Relaxed structures: Mg2AlNbO6

The amount of Au in Mg2AlNbO6 was varied, by putting it in place of one Mg atom (site 1 of 2) in cells of 40 and 20 atoms. In each cell the atoms and the lattice relaxed.

Au substituting for Mg (site 1 of 2) in Mg2AlNbO6 (R3), 12.5% Au, spin-polarized, relaxed in PBE (VASP):
{"group": "R3", "cell": {"a": 10.236, "c": 14.129}, "sites": [["Al", "3a", 0, 0, 0.1451], ["Al", "9b", 0.1655, 0.3375, 0.4826], ["Au", "3a", 0, 0, 0.3667], ["Mg", "3a", 0, 0, 0.646], ["Mg", "9b", 0.0011, 0.4993, 0.6472], ["Mg", "9b", 0.1659, 0.8322, 0.6942], ["Nb", "3a", 0, 0, 0.8525], ["Nb", "9b", 0.0009, 0.5023, 0.8536], ["O", "9b", 0.0062, 0.6543, 0.2473], ["O", "9b", 0.014, 0.1861, 0.5759], ["O", "9b", 0.0215, 0.8487, 0.086], ["O", "9b", 0.0221, 0.3496, 0.0858], ["O", "9b", 0.135, 0.6713, 0.088], ["O", "9b", 0.1542, 0.0005, 0.237], ["O", "9b", 0.1582, 0.1447, 0.7548], ["O", "9b", 0.1735, 0.4853, 0.5775]]}

Au substituting for Mg (site 1 of 2) in Mg2AlNbO6 (R3), 25% Au, spin-polarized, relaxed in PBE (VASP):
20
Lattice="2.5693 -4.4501 0 2.5693 4.4501 0 0 2.9668 9.5262" pbc="T T T"
Mg 2.569 -1.483 0.429
O 1.66 0.194 1.199
O 4.141 1.34 1.199
O 1.908 2.916 1.199
Al 2.569 4.45 2.071
Nb 2.569 1.483 2.593
O 3.549 0.018 3.373
O 0.81 1.368 3.373
O 3.349 3.065 3.373
Mg 2.569 -1.483 4.473
Au 2.569 4.45 5.242
O 2.076 -0.059 6.061
O 4.152 1.828 6.061
O 1.48 2.682 6.061
Al 2.569 1.483 6.985
Nb 2.569 -1.483 7.496
O 3.305 0.135 8.275
O 1.033 1.521 8.275
O 3.369 2.795 8.275
Mg 2.569 4.45 9.25
